Orthorhombic SnPb3SSe2Te from first principles

SnPb3SSe2Te was derived from Pb4SSe2Te (Pmmm; itself made from Pb2SSe by substitution) by replacing 25% of the Pb by Sn in an ordered pattern, then rearranging the Sn and Pb atoms into a pattern of space group Pmm2.

Structure relaxed by PBEsol in the program VASP. Relaxed separately: the machine-learned potential PET-OMat-S.

Computing times, on virtual CPUs of a shared server
Method | k-points | One run
PBEsol (VASP) | 6×4×3 | 2.2 min on 1 CPU
r2SCAN+SOC (VASP) | 6×4×3 | 10 min on 2 CPUs
PET-OMat-S | n/a | under 1 s on 1 CPU
One run is the wall time to compute the 8-atom cell from scratch, at fixed geometry with those k-points, plus any analysis of its bands, orbitals and charges, which differs between methods.

The formation energy's elemental references include the S8 molecule.

The crystal is orthorhombic (Pmm2). Its primitive cell in POSCAR format:
SnPb3SSe2Te
1.0
4.2957 0 0
0 6.1456 0
0 0 8.6002
S Se Te Pb Sn
1 2 1 3 1
Direct
0 0.5 0.4924
0.5 0 0.2518
0.5 0 0.7485
0 0.5 0.0063
0 0 0.9999
0 0 0.4985
0.5 0.5 0.731
0.5 0.5 0.2717

Sn has 2 S at 2.87, 2 Se at 3.08 and 2 Te at 3.13 Å.

Formation energy (eV/atom): PBEsol gives −0.455, PET-OMat-S gives −0.474
Volume per atom (Å³): PBEsol gives 28.38, PET-OMat-S gives 30.10

It has no band gap in PBEsol.

At 0 K, PET-OMat-S finds it unstable, with imaginary vibration at the zone centre (down to 62i cm⁻¹).